Relaxed structures: Ca4PBr5

In Ca4PBr5, one P atom in 4 was replaced by Ge or Sb. All runs used one cell of 40 atoms, in which the atoms and the lattice relaxed.

Ca4PBr5 (C2/m), relaxed in r2SCAN+D3(BJ):
{"group": "C2/m", "cell": {"a": 18.083, "b": 4.18, "c": 8.184, "beta": 105.21}, "sites": [["Br", "2c", 0, 0, 0.5], ["Br", "4i", 0.1691, 0.5, 0.8483], ["Br", "4i", 0.1693, 0.5, 0.3446], ["Ca", "4i", 0.0024, 0.5, 0.2362], ["Ca", "4i", 0.1611, 0, 0.1012], ["P", "2a", 0, 0, 0]]}

Ge substituting for P in Ca4PBr5 (C2/m), 1 in 4, spin-polarized, relaxed in HSE06:
{"group": "P-1", "cell": {"a": 11.048, "b": 11.15, "c": 11.917, "alpha": 75.41, "beta": 74.76, "gamma": 64.94}, "sites": [["Br", "1b", 0, 0, 0.5], ["Br", "1e", 0.5, 0.5, 0], ["Br", "2i", 0.0681, 0.5883, 0.0761], ["Br", "2i", 0.0856, 0.5857, 0.5839], ["Br", "2i", 0.1676, 0.1648, 0.1704], ["Br", "2i", 0.1826, 0.1627, 0.6741], ["Br", "2i", 0.2552, 0.7453, 0.2547], ["Br", "2i", 0.3213, 0.344, 0.8241], ["Br", "2i", 0.3367, 0.3332, 0.3325], ["Br", "2i", 0.4203, 0.914, 0.9173], ["Br", "2i", 0.4294, 0.9095, 0.4267], ["Ca", "2i", 0.0018, 0.9966, 0.7538], ["Ca", "2i", 0.08, 0.6029, 0.8224], ["Ca", "2i", 0.1761, 0.1538, 0.9291], ["Ca", "2i", 0.2481, 0.7549, 0.9964], ["Ca", "2i", 0.2597, 0.7394, 0.5122], ["Ca", "2i", 0.332, 0.3502, 0.5703], ["Ca", "2i", 0.4163, 0.9026, 0.681], ["Ca", "2i", 0.4894, 0.5138, 0.739], ["Ge", "1a", 0, 0, 0], ["P", "1h", 0.5, 0.5, 0.5], ["P", "2i", 0.246, 0.755, 0.754]]}

Ge substituting for P in Ca4PBr5 (C2/m), 1 in 4, spin-polarized, relaxed in PBEsol:
{"group": "P-1", "cell": {"a": 10.821, "b": 10.966, "c": 11.707, "alpha": 75.7, "beta": 74.91, "gamma": 65.0}, "sites": [["Br", "1b", 0, 0, 0.5], ["Br", "1e", 0.5, 0.5, 0], ["Br", "2i", 0.0704, 0.5875, 0.0776], ["Br", "2i", 0.0816, 0.5864, 0.5826], ["Br", "2i", 0.1717, 0.1639, 0.172], ["Br", "2i", 0.1797, 0.1638, 0.6731], ["Br", "2i", 0.2551, 0.7451, 0.2548], ["Br", "2i", 0.3232, 0.3433, 0.8255], ["Br", "2i", 0.3328, 0.3334, 0.3314], ["Br", "2i", 0.4241, 0.9133, 0.919], ["Br", "2i", 0.4273, 0.9106, 0.4254], ["Ca", "2i", 0.0001, 0.0027, 0.2462], ["Ca", "2i", 0.0785, 0.6021, 0.823], ["Ca", "2i", 0.1768, 0.1542, 0.9291], ["Ca", "2i", 0.249, 0.7551, 0.9975], ["Ca", "2i", 0.2575, 0.7402, 0.5116], ["Ca", "2i", 0.3307, 0.3494, 0.5709], ["Ca", "2i", 0.4175, 0.9038, 0.6808], ["Ca", "2i", 0.4912, 0.5136, 0.7402], ["Ge", "1a", 0, 0, 0], ["P", "1h", 0.5, 0.5, 0.5], ["P", "2i", 0.2457, 0.7555, 0.7544]]}

Ge substituting for P in Ca4PBr5 (C2/m), 1 in 4, spin-polarized, relaxed in r2SCAN:
{"group": "P-1", "cell": {"a": 10.924, "b": 11.094, "c": 11.844, "alpha": 75.59, "beta": 75.08, "gamma": 65.09}, "sites": [["Br", "1b", 0, 0, 0.5], ["Br", "1e", 0.5, 0.5, 0], ["Br", "2i", 0.0703, 0.5876, 0.0771], ["Br", "2i", 0.0819, 0.5856, 0.583], ["Br", "2i", 0.1709, 0.1648, 0.1712], ["Br", "2i", 0.1802, 0.1633, 0.6732], ["Br", "2i", 0.2546, 0.7452, 0.2546], ["Br", "2i", 0.3231, 0.3432, 0.8252], ["Br", "2i", 0.333, 0.3331, 0.3318], ["Br", "2i", 0.4233, 0.9141, 0.9183], ["Br", "2i", 0.4277, 0.9103, 0.4254], ["Ca", "2i", 0.0005, 0.9967, 0.754], ["Ca", "2i", 0.0787, 0.6021, 0.8224], ["Ca", "2i", 0.1769, 0.1542, 0.9291], ["Ca", "2i", 0.2488, 0.7554, 0.9968], ["Ca", "2i", 0.2578, 0.7397, 0.5117], ["Ca", "2i", 0.3307, 0.3497, 0.5705], ["Ca", "2i", 0.4178, 0.9032, 0.6808], ["Ca", "2i", 0.4911, 0.5136, 0.7398], ["Ge", "1a", 0, 0, 0], ["P", "1h", 0.5, 0.5, 0.5], ["P", "2i", 0.2461, 0.7549, 0.7539]]}

Ge substituting for P in Ca4PBr5 (C2/m), 1 in 4, spin-polarized, relaxed in r2SCAN+D3(BJ):
{"group": "P-1", "cell": {"a": 10.754, "b": 11.012, "c": 11.734, "alpha": 75.84, "beta": 75.51, "gamma": 65.23}, "sites": [["Br", "1b", 0, 0, 0.5], ["Br", "1e", 0.5, 0.5, 0], ["Br", "2i", 0.0723, 0.587, 0.078], ["Br", "2i", 0.0774, 0.5859, 0.5817], ["Br", "2i", 0.1751, 0.1643, 0.1727], ["Br", "2i", 0.178, 0.1639, 0.6724], ["Br", "2i", 0.2542, 0.745, 0.2547], ["Br", "2i", 0.325, 0.3426, 0.8261], ["Br", "2i", 0.3285, 0.3333, 0.3306], ["Br", "2i", 0.4259, 0.911, 0.4244], ["Br", "2i", 0.4276, 0.9135, 0.9197], ["Ca", "2i", 0.0011, 0.0035, 0.246], ["Ca", "2i", 0.0771, 0.6018, 0.8222], ["Ca", "2i", 0.1786, 0.1544, 0.9295], ["Ca", "2i", 0.2502, 0.7558, 0.9971], ["Ca", "2i", 0.256, 0.7395, 0.5116], ["Ca", "2i", 0.329, 0.3494, 0.5704], ["Ca", "2i", 0.4195, 0.9036, 0.6809], ["Ca", "2i", 0.4928, 0.5141, 0.74], ["Ge", "1a", 0, 0, 0], ["P", "1h", 0.5, 0.5, 0.5], ["P", "2i", 0.2461, 0.7551, 0.754]]}

Sb substituting for P in Ca4PBr5 (C2/m), 1 in 4, relaxed in HSE06:
{"group": "P-1", "cell": {"a": 11.03, "b": 11.217, "c": 11.99, "alpha": 74.75, "beta": 75.41, "gamma": 65.23}, "sites": [["Br", "1b", 0, 0, 0.5], ["Br", "1e", 0.5, 0.5, 0], ["Br", "2i", 0.0654, 0.5905, 0.0738], ["Br", "2i", 0.0865, 0.5833, 0.5833], ["Br", "2i", 0.1649, 0.1668, 0.1724], ["Br", "2i", 0.1857, 0.1597, 0.6764], ["Br", "2i", 0.2525, 0.7475, 0.2526], ["Br", "2i", 0.3234, 0.3433, 0.8234], ["Br", "2i", 0.3341, 0.3338, 0.334], ["Br", "2i", 0.4217, 0.9116, 0.9157], ["Br", "2i", 0.4299, 0.9093, 0.4261], ["Ca", "2i", 0.0114, 0.9879, 0.748], ["Ca", "2i", 0.0819, 0.6011, 0.8201], ["Ca", "2i", 0.1832, 0.1548, 0.9302], ["Ca", "2i", 0.253, 0.7488, 0.9879], ["Ca", "2i", 0.2616, 0.7367, 0.5089], ["Ca", "2i", 0.3323, 0.3495, 0.5702], ["Ca", "2i", 0.419, 0.8998, 0.6793], ["Ca", "2i", 0.4941, 0.5108, 0.7364], ["P", "1h", 0.5, 0.5, 0.5], ["P", "2i", 0.2528, 0.7482, 0.7476], ["Sb", "1a", 0, 0, 0]]}

Sb substituting for P in Ca4PBr5 (C2/m), 1 in 4, relaxed in PBEsol:
{"group": "P-1", "cell": {"a": 10.789, "b": 11.038, "c": 11.785, "alpha": 75.04, "beta": 75.68, "gamma": 65.35}, "sites": [["Br", "1b", 0, 0, 0.5], ["Br", "1e", 0.5, 0.5, 0], ["Br", "2i", 0.0669, 0.5905, 0.075], ["Br", "2i", 0.0824, 0.5837, 0.5822], ["Br", "2i", 0.1688, 0.1661, 0.1741], ["Br", "2i", 0.1832, 0.1606, 0.6763], ["Br", "2i", 0.2514, 0.7479, 0.252], ["Br", "2i", 0.326, 0.3433, 0.8245], ["Br", "2i", 0.3297, 0.3336, 0.3332], ["Br", "2i", 0.4259, 0.9109, 0.9173], ["Br", "2i", 0.4278, 0.9102, 0.4249], ["Ca", "2i", 0.0093, 0.9888, 0.7476], ["Ca", "2i", 0.0808, 0.6004, 0.8204], ["Ca", "2i", 0.185, 0.1552, 0.9305], ["Ca", "2i", 0.2545, 0.7487, 0.9891], ["Ca", "2i", 0.2593, 0.7374, 0.5084], ["Ca", "2i", 0.3312, 0.3487, 0.5708], ["Ca", "2i", 0.4203, 0.9008, 0.679], ["Ca", "2i", 0.4962, 0.5112, 0.7372], ["P", "1h", 0.5, 0.5, 0.5], ["P", "2i", 0.2527, 0.7487, 0.7478], ["Sb", "1a", 0, 0, 0]]}

Sb substituting for P in Ca4PBr5 (C2/m), 1 in 4, relaxed in r2SCAN:
{"group": "P-1", "cell": {"a": 10.907, "b": 11.163, "c": 11.921, "alpha": 74.96, "beta": 75.72, "gamma": 65.38}, "sites": [["Br", "1b", 0, 0, 0.5], ["Br", "1e", 0.5, 0.5, 0], ["Br", "2i", 0.0675, 0.5897, 0.0749], ["Br", "2i", 0.083, 0.5833, 0.5825], ["Br", "2i", 0.1683, 0.1668, 0.1732], ["Br", "2i", 0.1835, 0.1605, 0.6754], ["Br", "2i", 0.2518, 0.7477, 0.2522], ["Br", "2i", 0.3254, 0.3429, 0.8243], ["Br", "2i", 0.3306, 0.3336, 0.3334], ["Br", "2i", 0.4251, 0.9118, 0.9166], ["Br", "2i", 0.4281, 0.9101, 0.425], ["Ca", "2i", 0.0096, 0.9884, 0.7479], ["Ca", "2i", 0.0808, 0.6005, 0.8202], ["Ca", "2i", 0.1843, 0.1553, 0.9302], ["Ca", "2i", 0.2542, 0.749, 0.9887], ["Ca", "2i", 0.2597, 0.7371, 0.5086], ["Ca", "2i", 0.331, 0.349, 0.5704], ["Ca", "2i", 0.4203, 0.9005, 0.6791], ["Ca", "2i", 0.4957, 0.5111, 0.7371], ["P", "1h", 0.5, 0.5, 0.5], ["P", "2i", 0.2528, 0.7485, 0.7477], ["Sb", "1a", 0, 0, 0]]}

Sb substituting for P in Ca4PBr5 (C2/m), 1 in 4, relaxed in r2SCAN+D3(BJ):
{"group": "P-1", "cell": {"a": 10.731, "b": 11.082, "c": 11.811, "alpha": 75.22, "beta": 76.19, "gamma": 65.54}, "sites": [["Br", "1b", 0, 0, 0.5], ["Br", "1e", 0.5, 0.5, 0], ["Br", "2i", 0.0692, 0.5894, 0.0758], ["Br", "2i", 0.0783, 0.5837, 0.5812], ["Br", "2i", 0.1727, 0.1663, 0.1748], ["Br", "2i", 0.1814, 0.1611, 0.6749], ["Br", "2i", 0.251, 0.7478, 0.252], ["Br", "2i", 0.3258, 0.3338, 0.3322], ["Br", "2i", 0.3275, 0.3427, 0.8251], ["Br", "2i", 0.4262, 0.9107, 0.424], ["Br", "2i", 0.4297, 0.9112, 0.9181], ["Ca", "2i", 0.0078, 0.9884, 0.7478], ["Ca", "2i", 0.0791, 0.6003, 0.82], ["Ca", "2i", 0.1865, 0.1553, 0.9308], ["Ca", "2i", 0.2558, 0.7495, 0.9891], ["Ca", "2i", 0.2577, 0.7371, 0.5084], ["Ca", "2i", 0.3292, 0.3489, 0.5703], ["Ca", "2i", 0.4221, 0.9009, 0.6793], ["Ca", "2i", 0.4976, 0.5116, 0.7374], ["P", "1h", 0.5, 0.5, 0.5], ["P", "2i", 0.2528, 0.7486, 0.7477], ["Sb", "1a", 0, 0, 0]]}
